Relaxed structures: WSe2

In a sheet of WSe2, every W atom was replaced by Nb, Mo or Sn. Each began in the structure of WSe2, and the atoms and the in-plane lattice relaxed within its symmetry.

A sheet of NbSe2, relaxed in LDA (GPAW):
6
Lattice="0 3.3903 0 -5.8718 0 0 0 0 16.7739" pbc="T T F"
Se -5.06 0 6.725
Se -2.124 1.695 6.725
Nb -3.102 0 8.387
Nb -0.167 1.695 8.387
Se -1.145 0 10.049
Se -4.081 1.695 10.049

A sheet of MoSe2, relaxed in LDA (GPAW):
6
Lattice="0 3.2024 0 -5.8408 0 0 0 0 16.7241" pbc="T T F"
Se -5.02 0 6.509
Se -2.058 1.601 6.969
Mo -5.663 1.601 8.28
Mo -3.43 0 8.444
Se -1.194 0 9.755
Se -4.073 1.601 10.216

A sheet of SnSe2, relaxed in LDA (GPAW):
6
Lattice="0 3.7632 0 -6.5187 0 0 0 0 16.7905" pbc="T T F"
Se -5.617 0 6.817
Se -2.358 1.882 6.817
Sn -3.444 0 8.395
Sn -0.185 1.882 8.395
Se -1.271 0 9.973
Se -4.531 1.882 9.973

A sheet of SnSe2, held on the lattice of WSe2, relaxed in LDA (GPAW):
6
Lattice="0 3.2223 0 -5.8424 0 0 0 0 16.8891" pbc="T T F"
Se -4.948 0 6.659
Se -2.027 1.611 6.659
Sn -3.087 0 8.445
Sn -0.166 1.611 8.444
Se -1.226 0 10.23
Se -4.148 1.611 10.23
